Computed properties of Sn3GeS4Se2Te2 (Cm)

Sn3GeS4Se2Te2 was modelled from Ge2S2SeTe (Pm; itself made from SnSSe by substitution) by replacing 75% of the Ge by Sn in an ordered pattern.

Method
We optimised the atoms and lattice with plane-wave r2SCAN+D3(BJ) in VASP, keeping the symmetry. We then ran the hybrid HSE06+D3(BJ) (VASP) on the result. For comparison we relaxed it with rev-vdW-DF2 (VASP).

Computing times, on virtual CPUs of a shared Intel Xeon server
Method | k-points | One run
r2SCAN+D3(BJ) (VASP) | 6×6×6 | not given
r2SCAN+D3(BJ) (GPAW) | 6×6×6 | 13 min on 8 CPUs
rev-vdW-DF2 (VASP) | 6×6×6 | not given
HSE06+D3(BJ) (VASP) | 3×3×3 | not given
One run is the wall time to compute the 12-atom cell from scratch, at fixed geometry with those k-points, plus any analysis of its bands, orbitals and charges, which differs between methods.

Spin-orbit coupling is left out of the properties listed below, though the crystal holds Te. The formation energy's elemental references include the S8 molecule. The density of states is a broadened average over interpolated bands, and can be 20% or more from the value at the Fermi level itself.

Structure
data_Sn3GeS4Se2Te2
_symmetry_space_group_name_H-M 'Cm'
_symmetry_Int_Tables_number 8
_cell_length_a 12.709
_cell_length_b 7.245
_cell_length_c 9.24
_cell_angle_alpha 90
_cell_angle_beta 132.63
_cell_angle_gamma 90
loop_
_atom_site_label
_atom_site_fract_x
_atom_site_fract_y
_atom_site_fract_z
S1 0.03 0 0.8024
S2 0.5476 0 0.8391
S3 0.2977 0.2297 0.3357
Sn1 0.0777 0.25 0.669
Sn2 0.8218 0 0.1893
Ge1 0.3437 0 0.1946
Se1 0.6085 0 0.4856
Se2 0.1165 0 0.4978
Te1 0.3905 0.2961 0.9909

Properties
Property | r2SCAN+D3(BJ) | HSE06+D3(BJ) | rev-vdW-DF2
Band gap (eV) | 0.21 | 0.50 | 0.00
Formation energy (eV/atom) | −0.308 | n/a | −0.269
Volume per atom (Å³) | 26.08 | n/a | 25.96
Density of states within 0.4 eV of E_F (states/eV per atom) | n/a | n/a | 0.17